Relaxed structures: CdZnTe2

Biaxial strain was applied to CdZnTe2 in the (001) plane. Positive strain is tensile. The atoms and the rest of the lattice relaxed, so that the only stress is the imposed one.

CdZnTe2 (Pmm2), relaxed in HSE06 (our DFT code):
{"group": "Pmm2", "cell": {"a": 4.478, "b": 4.478, "c": 19.189}, "sites": [["Cd", "1a", 0, 0, 0.0079], ["Cd", "1d", 0.5, 0.5, 0.496], ["Cd", "1d", 0.5, 0.5, 0.8294], ["Te", "1b", 0, 0.5, 0.0976], ["Te", "1b", 0, 0.5, 0.4064], ["Te", "1b", 0, 0.5, 0.7397], ["Te", "1c", 0.5, 0, 0.252], ["Te", "1c", 0.5, 0, 0.5857], ["Te", "1c", 0.5, 0, 0.9186], ["Zn", "1a", 0, 0, 0.3295], ["Zn", "1a", 0, 0, 0.6627], ["Zn", "1d", 0.5, 0.5, 0.1745]]}

CdZnTe2 (Pmm2), relaxed in PBEsol (our DFT code):
{"group": "Pmm2", "cell": {"a": 4.426, "b": 4.426, "c": 18.945}, "sites": [["Cd", "1a", 0, 0, 0.0083], ["Cd", "1d", 0.5, 0.5, 0.4958], ["Cd", "1d", 0.5, 0.5, 0.8292], ["Te", "1b", 0, 0.5, 0.0983], ["Te", "1b", 0, 0.5, 0.4059], ["Te", "1b", 0, 0.5, 0.7392], ["Te", "1c", 0.5, 0, 0.2521], ["Te", "1c", 0.5, 0, 0.5858], ["Te", "1c", 0.5, 0, 0.9187], ["Zn", "1a", 0, 0, 0.3293], ["Zn", "1a", 0, 0, 0.6625], ["Zn", "1d", 0.5, 0.5, 0.1749]]}

CdZnTe2 (Pmm2), relaxed in LDA (CP2K):
{"group": "Pmm2", "cell": {"a": 4.397, "b": 4.397, "c": 18.828}, "sites": [["Cd", "1a", 0, 0, 0.9915], ["Cd", "1d", 0.5, 0.5, 0.1709], ["Cd", "1d", 0.5, 0.5, 0.5043], ["Te", "1b", 0, 0.5, 0.0812], ["Te", "1b", 0, 0.5, 0.4141], ["Te", "1b", 0, 0.5, 0.7478], ["Te", "1c", 0.5, 0, 0.2611], ["Te", "1c", 0.5, 0, 0.5944], ["Te", "1c", 0.5, 0, 0.9013], ["Zn", "1a", 0, 0, 0.3376], ["Zn", "1a", 0, 0, 0.6708], ["Zn", "1d", 0.5, 0.5, 0.8249]]}

CdZnTe2 (Pmm2), -2% biaxial strain in the (001) plane, relaxed in HSE06 (our DFT code):
{"group": "Pmm2", "cell": {"a": 4.389, "b": 4.389, "c": 19.631}, "sites": [["Cd", "1a", 0, 0, 0.0079], ["Cd", "1d", 0.5, 0.5, 0.4961], ["Cd", "1d", 0.5, 0.5, 0.8294], ["Te", "1b", 0, 0.5, 0.0975], ["Te", "1b", 0, 0.5, 0.4065], ["Te", "1b", 0, 0.5, 0.7397], ["Te", "1c", 0.5, 0, 0.252], ["Te", "1c", 0.5, 0, 0.5857], ["Te", "1c", 0.5, 0, 0.9186], ["Zn", "1a", 0, 0, 0.3295], ["Zn", "1a", 0, 0, 0.6627], ["Zn", "1d", 0.5, 0.5, 0.1745]]}

CdZnTe2 (Pmm2), -2% biaxial strain in the (001) plane, relaxed in PBEsol (our DFT code):
{"group": "Pmm2", "cell": {"a": 4.337, "b": 4.337, "c": 19.401}, "sites": [["Cd", "1a", 0, 0, 0.0082], ["Cd", "1d", 0.5, 0.5, 0.4959], ["Cd", "1d", 0.5, 0.5, 0.8292], ["Te", "1b", 0, 0.5, 0.0982], ["Te", "1b", 0, 0.5, 0.4059], ["Te", "1b", 0, 0.5, 0.7392], ["Te", "1c", 0.5, 0, 0.2521], ["Te", "1c", 0.5, 0, 0.5858], ["Te", "1c", 0.5, 0, 0.9187], ["Zn", "1a", 0, 0, 0.3293], ["Zn", "1a", 0, 0, 0.6625], ["Zn", "1d", 0.5, 0.5, 0.1749]]}

CdZnTe2 (Pmm2), -2% biaxial strain in the (001) plane, relaxed in r2SCAN (our DFT code):
{"group": "Pmm2", "cell": {"a": 4.374, "b": 4.374, "c": 19.6}, "sites": [["Cd", "1a", 0, 0, 0.9915], ["Cd", "1d", 0.5, 0.5, 0.1709], ["Cd", "1d", 0.5, 0.5, 0.5043], ["Te", "1b", 0, 0.5, 0.0812], ["Te", "1b", 0, 0.5, 0.4142], ["Te", "1b", 0, 0.5, 0.7479], ["Te", "1c", 0.5, 0, 0.261], ["Te", "1c", 0.5, 0, 0.5943], ["Te", "1c", 0.5, 0, 0.9014], ["Zn", "1a", 0, 0, 0.3376], ["Zn", "1a", 0, 0, 0.6708], ["Zn", "1d", 0.5, 0.5, 0.8249]]}

CdZnTe2 (Pmm2), -2% biaxial strain in the (001) plane, relaxed in LDA (CP2K):
{"group": "Pmm2", "cell": {"a": 4.309, "b": 4.309, "c": 19.285}, "sites": [["Cd", "1a", 0, 0, 0.9916], ["Cd", "1d", 0.5, 0.5, 0.1708], ["Cd", "1d", 0.5, 0.5, 0.5042], ["Te", "1b", 0, 0.5, 0.0812], ["Te", "1b", 0, 0.5, 0.4141], ["Te", "1b", 0, 0.5, 0.7479], ["Te", "1c", 0.5, 0, 0.261], ["Te", "1c", 0.5, 0, 0.5943], ["Te", "1c", 0.5, 0, 0.9015], ["Zn", "1a", 0, 0, 0.3376], ["Zn", "1a", 0, 0, 0.6708], ["Zn", "1d", 0.5, 0.5, 0.825]]}

CdZnTe2 (Pmm2), -1% biaxial strain in the (001) plane, relaxed in HSE06 (our DFT code):
{"group": "Pmm2", "cell": {"a": 4.434, "b": 4.434, "c": 19.411}, "sites": [["Cd", "1a", 0, 0, 0.0079], ["Cd", "1d", 0.5, 0.5, 0.4961], ["Cd", "1d", 0.5, 0.5, 0.8294], ["Te", "1b", 0, 0.5, 0.0975], ["Te", "1b", 0, 0.5, 0.4064], ["Te", "1b", 0, 0.5, 0.7397], ["Te", "1c", 0.5, 0, 0.252], ["Te", "1c", 0.5, 0, 0.5857], ["Te", "1c", 0.5, 0, 0.9186], ["Zn", "1a", 0, 0, 0.3295], ["Zn", "1a", 0, 0, 0.6627], ["Zn", "1d", 0.5, 0.5, 0.1745]]}

CdZnTe2 (Pmm2), -1% biaxial strain in the (001) plane, relaxed in PBEsol (our DFT code):
{"group": "Pmm2", "cell": {"a": 4.382, "b": 4.382, "c": 19.174}, "sites": [["Cd", "1a", 0, 0, 0.0083], ["Cd", "1d", 0.5, 0.5, 0.4959], ["Cd", "1d", 0.5, 0.5, 0.8292], ["Te", "1b", 0, 0.5, 0.0983], ["Te", "1b", 0, 0.5, 0.4059], ["Te", "1b", 0, 0.5, 0.7392], ["Te", "1c", 0.5, 0, 0.2521], ["Te", "1c", 0.5, 0, 0.5858], ["Te", "1c", 0.5, 0, 0.9187], ["Zn", "1a", 0, 0, 0.3293], ["Zn", "1a", 0, 0, 0.6625], ["Zn", "1d", 0.5, 0.5, 0.1749]]}

CdZnTe2 (Pmm2), -1% biaxial strain in the (001) plane, relaxed in r2SCAN (our DFT code):
{"group": "Pmm2", "cell": {"a": 4.419, "b": 4.419, "c": 19.376}, "sites": [["Cd", "1a", 0, 0, 0.9915], ["Cd", "1d", 0.5, 0.5, 0.1709], ["Cd", "1d", 0.5, 0.5, 0.5043], ["Te", "1b", 0, 0.5, 0.0812], ["Te", "1b", 0, 0.5, 0.4142], ["Te", "1b", 0, 0.5, 0.7479], ["Te", "1c", 0.5, 0, 0.261], ["Te", "1c", 0.5, 0, 0.5944], ["Te", "1c", 0.5, 0, 0.9014], ["Zn", "1a", 0, 0, 0.3376], ["Zn", "1a", 0, 0, 0.6708], ["Zn", "1d", 0.5, 0.5, 0.8249]]}

CdZnTe2 (Pmm2), -1% biaxial strain in the (001) plane, relaxed in LDA (CP2K):
{"group": "Pmm2", "cell": {"a": 4.353, "b": 4.353, "c": 19.06}, "sites": [["Cd", "1a", 0, 0, 0.9916], ["Cd", "1d", 0.5, 0.5, 0.1709], ["Cd", "1d", 0.5, 0.5, 0.5042], ["Te", "1b", 0, 0.5, 0.0812], ["Te", "1b", 0, 0.5, 0.4141], ["Te", "1b", 0, 0.5, 0.7479], ["Te", "1c", 0.5, 0, 0.2611], ["Te", "1c", 0.5, 0, 0.5944], ["Te", "1c", 0.5, 0, 0.9014], ["Zn", "1a", 0, 0, 0.3376], ["Zn", "1a", 0, 0, 0.6708], ["Zn", "1d", 0.5, 0.5, 0.8249]]}

CdZnTe2 (Pmm2), +1% biaxial strain in the (001) plane, relaxed in HSE06 (our DFT code):
{"group": "Pmm2", "cell": {"a": 4.523, "b": 4.523, "c": 18.963}, "sites": [["Cd", "1a", 0, 0, 0.0079], ["Cd", "1d", 0.5, 0.5, 0.496], ["Cd", "1d", 0.5, 0.5, 0.8294], ["Te", "1b", 0, 0.5, 0.0976], ["Te", "1b", 0, 0.5, 0.4064], ["Te", "1b", 0, 0.5, 0.7397], ["Te", "1c", 0.5, 0, 0.252], ["Te", "1c", 0.5, 0, 0.5857], ["Te", "1c", 0.5, 0, 0.9186], ["Zn", "1a", 0, 0, 0.3294], ["Zn", "1a", 0, 0, 0.6627], ["Zn", "1d", 0.5, 0.5, 0.1746]]}

CdZnTe2 (Pmm2), +1% biaxial strain in the (001) plane, relaxed in PBEsol (our DFT code):
{"group": "Pmm2", "cell": {"a": 4.47, "b": 4.47, "c": 18.71}, "sites": [["Cd", "1a", 0, 0, 0.0084], ["Cd", "1d", 0.5, 0.5, 0.4958], ["Cd", "1d", 0.5, 0.5, 0.8292], ["Te", "1b", 0, 0.5, 0.0984], ["Te", "1b", 0, 0.5, 0.4058], ["Te", "1b", 0, 0.5, 0.7391], ["Te", "1c", 0.5, 0, 0.2521], ["Te", "1c", 0.5, 0, 0.5858], ["Te", "1c", 0.5, 0, 0.9188], ["Zn", "1a", 0, 0, 0.3292], ["Zn", "1a", 0, 0, 0.6625], ["Zn", "1d", 0.5, 0.5, 0.175]]}

CdZnTe2 (Pmm2), +1% biaxial strain in the (001) plane, relaxed in r2SCAN (our DFT code):
{"group": "Pmm2", "cell": {"a": 4.508, "b": 4.508, "c": 18.918}, "sites": [["Cd", "1a", 0, 0, 0.9914], ["Cd", "1d", 0.5, 0.5, 0.1709], ["Cd", "1d", 0.5, 0.5, 0.5043], ["Te", "1b", 0, 0.5, 0.0812], ["Te", "1b", 0, 0.5, 0.4142], ["Te", "1b", 0, 0.5, 0.7478], ["Te", "1c", 0.5, 0, 0.2611], ["Te", "1c", 0.5, 0, 0.5944], ["Te", "1c", 0.5, 0, 0.9013], ["Zn", "1a", 0, 0, 0.3377], ["Zn", "1a", 0, 0, 0.6709], ["Zn", "1d", 0.5, 0.5, 0.8248]]}

CdZnTe2 (Pmm2), +1% biaxial strain in the (001) plane, relaxed in LDA (CP2K):
{"group": "Pmm2", "cell": {"a": 4.441, "b": 4.441, "c": 18.598}, "sites": [["Cd", "1a", 0, 0, 0.9915], ["Cd", "1d", 0.5, 0.5, 0.1709], ["Cd", "1d", 0.5, 0.5, 0.5043], ["Te", "1b", 0, 0.5, 0.0812], ["Te", "1b", 0, 0.5, 0.4141], ["Te", "1b", 0, 0.5, 0.7478], ["Te", "1c", 0.5, 0, 0.2612], ["Te", "1c", 0.5, 0, 0.5945], ["Te", "1c", 0.5, 0, 0.9012], ["Zn", "1a", 0, 0, 0.3377], ["Zn", "1a", 0, 0, 0.6708], ["Zn", "1d", 0.5, 0.5, 0.8248]]}

CdZnTe2 (Pmm2), +2% biaxial strain in the (001) plane, relaxed in HSE06 (our DFT code):
{"group": "Pmm2", "cell": {"a": 4.568, "b": 4.568, "c": 18.734}, "sites": [["Cd", "1a", 0, 0, 0.008], ["Cd", "1d", 0.5, 0.5, 0.496], ["Cd", "1d", 0.5, 0.5, 0.8293], ["Te", "1b", 0, 0.5, 0.0977], ["Te", "1b", 0, 0.5, 0.4063], ["Te", "1b", 0, 0.5, 0.7396], ["Te", "1c", 0.5, 0, 0.252], ["Te", "1c", 0.5, 0, 0.5857], ["Te", "1c", 0.5, 0, 0.9187], ["Zn", "1a", 0, 0, 0.3294], ["Zn", "1a", 0, 0, 0.6627], ["Zn", "1d", 0.5, 0.5, 0.1746]]}

CdZnTe2 (Pmm2), +2% biaxial strain in the (001) plane, relaxed in PBEsol (our DFT code):
{"group": "Pmm2", "cell": {"a": 4.514, "b": 4.514, "c": 18.472}, "sites": [["Cd", "1a", 0, 0, 0.9916], ["Cd", "1d", 0.5, 0.5, 0.1709], ["Cd", "1d", 0.5, 0.5, 0.5042], ["Te", "1b", 0, 0.5, 0.0812], ["Te", "1b", 0, 0.5, 0.4142], ["Te", "1b", 0, 0.5, 0.7479], ["Te", "1c", 0.5, 0, 0.2609], ["Te", "1c", 0.5, 0, 0.5942], ["Te", "1c", 0.5, 0, 0.9015], ["Zn", "1a", 0, 0, 0.3376], ["Zn", "1a", 0, 0, 0.6708], ["Zn", "1d", 0.5, 0.5, 0.825]]}

CdZnTe2 (Pmm2), +2% biaxial strain in the (001) plane, relaxed in r2SCAN (our DFT code):
{"group": "Pmm2", "cell": {"a": 4.553, "b": 4.553, "c": 18.682}, "sites": [["Cd", "1a", 0, 0, 0.9914], ["Cd", "1d", 0.5, 0.5, 0.171], ["Cd", "1d", 0.5, 0.5, 0.5043], ["Te", "1b", 0, 0.5, 0.0812], ["Te", "1b", 0, 0.5, 0.4142], ["Te", "1b", 0, 0.5, 0.7478], ["Te", "1c", 0.5, 0, 0.2612], ["Te", "1c", 0.5, 0, 0.5945], ["Te", "1c", 0.5, 0, 0.9012], ["Zn", "1a", 0, 0, 0.3377], ["Zn", "1a", 0, 0, 0.6709], ["Zn", "1d", 0.5, 0.5, 0.8247]]}

CdZnTe2 (Pmm2), +2% biaxial strain in the (001) plane, relaxed in LDA (CP2K):
{"group": "Pmm2", "cell": {"a": 4.485, "b": 4.485, "c": 18.362}, "sites": [["Cd", "1a", 0, 0, 0.9914], ["Cd", "1d", 0.5, 0.5, 0.171], ["Cd", "1d", 0.5, 0.5, 0.5043], ["Te", "1b", 0, 0.5, 0.0812], ["Te", "1b", 0, 0.5, 0.4141], ["Te", "1b", 0, 0.5, 0.7478], ["Te", "1c", 0.5, 0, 0.2613], ["Te", "1c", 0.5, 0, 0.5945], ["Te", "1c", 0.5, 0, 0.9011], ["Zn", "1a", 0, 0, 0.3377], ["Zn", "1a", 0, 0, 0.6708], ["Zn", "1d", 0.5, 0.5, 0.8248]]}

CdZnTe2 (Pmm2), +2% biaxial strain in the (001) plane, other dimensions held, relaxed in HSE06 (our DFT code):
{"group": "Pmm2", "cell": {"a": 4.568, "b": 4.568, "c": 19.189}, "sites": [["Cd", "1a", 0, 0, 0.0078], ["Cd", "1d", 0.5, 0.5, 0.4961], ["Cd", "1d", 0.5, 0.5, 0.8294], ["Te", "1b", 0, 0.5, 0.0973], ["Te", "1b", 0, 0.5, 0.4066], ["Te", "1b", 0, 0.5, 0.7399], ["Te", "1c", 0.5, 0, 0.252], ["Te", "1c", 0.5, 0, 0.5856], ["Te", "1c", 0.5, 0, 0.9186], ["Zn", "1a", 0, 0, 0.3295], ["Zn", "1a", 0, 0, 0.6628], ["Zn", "1d", 0.5, 0.5, 0.1744]]}

CdZnTe2 (Pmm2), +2% biaxial strain in the (001) plane, other dimensions held, relaxed in PBEsol (our DFT code):
{"group": "Pmm2", "cell": {"a": 4.514, "b": 4.514, "c": 18.945}, "sites": [["Cd", "1a", 0, 0, 0.9918], ["Cd", "1d", 0.5, 0.5, 0.1708], ["Cd", "1d", 0.5, 0.5, 0.5041], ["Te", "1b", 0, 0.5, 0.0813], ["Te", "1b", 0, 0.5, 0.4142], ["Te", "1b", 0, 0.5, 0.7479], ["Te", "1c", 0.5, 0, 0.2607], ["Te", "1c", 0.5, 0, 0.594], ["Te", "1c", 0.5, 0, 0.9019], ["Zn", "1a", 0, 0, 0.3375], ["Zn", "1a", 0, 0, 0.6707], ["Zn", "1d", 0.5, 0.5, 0.8252]]}

CdZnTe2 (Pmm2), +2% biaxial strain in the (001) plane, other dimensions held, relaxed in r2SCAN (our DFT code):
{"group": "Pmm2", "cell": {"a": 4.553, "b": 4.553, "c": 19.149}, "sites": [["Cd", "1a", 0, 0, 0.9915], ["Cd", "1d", 0.5, 0.5, 0.1709], ["Cd", "1d", 0.5, 0.5, 0.5042], ["Te", "1b", 0, 0.5, 0.0812], ["Te", "1b", 0, 0.5, 0.4142], ["Te", "1b", 0, 0.5, 0.7479], ["Te", "1c", 0.5, 0, 0.2609], ["Te", "1c", 0.5, 0, 0.5943], ["Te", "1c", 0.5, 0, 0.9015], ["Zn", "1a", 0, 0, 0.3376], ["Zn", "1a", 0, 0, 0.6708], ["Zn", "1d", 0.5, 0.5, 0.8249]]}

CdZnTe2 (Pmm2), +2% biaxial strain in the (001) plane, other dimensions held, relaxed in LDA (CP2K):
{"group": "Pmm2", "cell": {"a": 4.485, "b": 4.485, "c": 18.828}, "sites": [["Cd", "1a", 0, 0, 0.9916], ["Cd", "1d", 0.5, 0.5, 0.1708], ["Cd", "1d", 0.5, 0.5, 0.5042], ["Te", "1b", 0, 0.5, 0.0812], ["Te", "1b", 0, 0.5, 0.4141], ["Te", "1b", 0, 0.5, 0.7479], ["Te", "1c", 0.5, 0, 0.261], ["Te", "1c", 0.5, 0, 0.5943], ["Te", "1c", 0.5, 0, 0.9015], ["Zn", "1a", 0, 0, 0.3376], ["Zn", "1a", 0, 0, 0.6708], ["Zn", "1d", 0.5, 0.5, 0.825]]}
